Relaxed structures: Mo4Se3Te5

The amount of In in Mo4Se3Te5 was varied, by putting it in place of one Mo atom (site 4 of 4) in cells of 24 and 12 atoms. In each cell the atoms and the lattice relaxed.

Mo4Se3Te5 (Pm), relaxed in PBE+D3(BJ) (GPAW):
{"group": "Pm", "cell": {"a": 6.107, "b": 3.379, "c": 13.04, "beta": 90.66}, "sites": [["Mo", "1a", 0.1894, 0, 0.0109], ["Mo", "1a", 0.6933, 0, 0.4843], ["Mo", "1b", 0.3197, 0.5, 0.4991], ["Mo", "1b", 0.7979, 0.5, 0.9989], ["Se", "1a", 0.079, 0, 0.3977], ["Se", "1a", 0.5718, 0, 0.1038], ["Se", "1b", 0.4143, 0.5, 0.9034], ["Te", "1a", 0.4355, 0, 0.6517], ["Te", "1a", 0.9154, 0, 0.8479], ["Te", "1b", 0.0708, 0.5, 0.1629], ["Te", "1b", 0.5769, 0.5, 0.3318], ["Te", "1b", 0.936, 0.5, 0.6076]]}

Mo4Se3Te5 (Pm), relaxed in LDA (CP2K):
{"group": "Pm", "cell": {"a": 6.064, "b": 3.389, "c": 13.353, "beta": 90.47}, "sites": [["Mo", "1a", 0.1894, 0, 0.0131], ["Mo", "1a", 0.6904, 0, 0.482], ["Mo", "1b", 0.3197, 0.5, 0.4967], ["Mo", "1b", 0.8009, 0.5, 0.0011], ["Se", "1a", 0.0796, 0, 0.3989], ["Se", "1a", 0.5735, 0, 0.1016], ["Se", "1b", 0.4153, 0.5, 0.9098], ["Te", "1a", 0.431, 0, 0.6457], ["Te", "1a", 0.9156, 0, 0.8532], ["Te", "1b", 0.0731, 0.5, 0.1616], ["Te", "1b", 0.5788, 0.5, 0.3329], ["Te", "1b", 0.9327, 0.5, 0.6033]]}

In substituting for Mo (site 4 of 4) in Mo4Se3Te5 (Pm), 12.5% In, relaxed in PBE+D3(BJ) (GPAW):
24
Lattice="-0.0119 -6.8693 -0.01 6.1801 -3.4237 0.4224 0.0176 3.4532 13.0004" pbc="T T T"
In 4.974 -8.419 0.5
Se 3.446 -3.444 1.553
Se 3.207 -6.75 1.691
Te 0.829 -5.144 2.129
Te 0.202 -1.775 2.074
Te 3.694 -5.116 4.619
Te 3.739 -1.695 4.595
Se 0.577 -3.415 5.248
Se 0.58 0.017 5.252
Mo 4.27 -6.847 6.598
Mo 4.278 -3.41 6.615
Mo 1.962 -1.701 6.65
Mo 1.948 -5.138 6.66
Te 5.644 -5.138 8.281
Te 5.653 -1.692 8.283
Te 2.514 -3.422 8.666
Te 2.537 0.011 8.666
Te 5.891 -3.282 11.268
Te 5.699 -6.957 11.409
Se 2.683 -5.119 11.774
Se 2.561 -1.762 11.888
Mo 1.175 -3.687 13.063
Mo 1.264 0.216 13.072
Mo 4.84 -1.863 13.319

In substituting for Mo (site 4 of 4) in Mo4Se3Te5 (Pm), 12.5% In, relaxed in LDA (CP2K):
24
Lattice="-0.0064 -6.9137 -0.0117 6.1502 -3.4505 0.3669 -0.1111 3.4786 13.1609" pbc="T T T"
Mo 1.17 -7.225 0.064
Mo 1.231 -3.231 0.072
Mo 4.797 -5.335 0.284
In 4.931 -8.471 0.449
Se 3.438 -3.473 1.503
Se 3.224 -6.793 1.641
Te 0.795 -5.183 2.081
Te 0.207 -1.784 2.091
Te 3.662 -1.709 4.631
Te 3.631 -5.153 4.652
Se 0.521 -3.44 5.337
Se 0.523 0.019 5.344
Mo 4.189 -6.898 6.627
Mo 4.196 -3.433 6.644
Mo 1.902 -5.169 6.71
Mo 1.909 -1.715 6.702
Te 5.571 -5.174 8.292
Te 5.576 -1.705 8.301
Te 2.452 -3.444 8.71
Te 2.464 0.011 8.709
Te 5.698 -3.315 11.403
Te 5.534 -6.985 11.548
Se 2.531 -5.159 11.915
Se 2.387 -1.769 12.074

In substituting for Mo (site 4 of 4) in Mo4Se3Te5 (Pm), 25% In, relaxed in PBE+D3(BJ) (GPAW):
12
Lattice="0 -3.3835 0 -6.1733 0 -0.4529 -0.0481 0 -13.4302" pbc="T T T"
Mo -5.327 0 -13.714
In -1.575 -1.692 -13.475
Se -3.268 0 -12.015
Te -5.628 -1.692 -11.545
Te -2.281 -1.692 -9.103
Se -5.431 0 -8.47
Mo -1.737 0 -7.082
Mo -4.06 -1.692 -7.044
Te -0.371 -1.692 -5.389
Te -3.493 0 -5.01
Te -0.377 0 -2.348
Se -3.828 -1.692 -1.535

In substituting for Mo (site 4 of 4) in Mo4Se3Te5 (Pm), 25% In, relaxed in LDA (CP2K):
12
Lattice="0 -3.4066 0 -6.1196 0 -0.3343 0.2286 0 -13.6776" pbc="T T T"
Mo -5.063 0 -13.84
In -1.329 -1.703 -13.7
Se -2.945 0 -12.261
Te -5.329 -1.703 -11.671
Te -2.085 -1.703 -9.189
Se -5.215 0 -8.478
Mo -1.55 0 -7.176
Mo -3.826 -1.703 -7.1
Te -0.162 -1.703 -5.501
Te -3.273 0 -5.083
Te -0.443 0 -2.311
Se -3.898 -1.703 -1.438
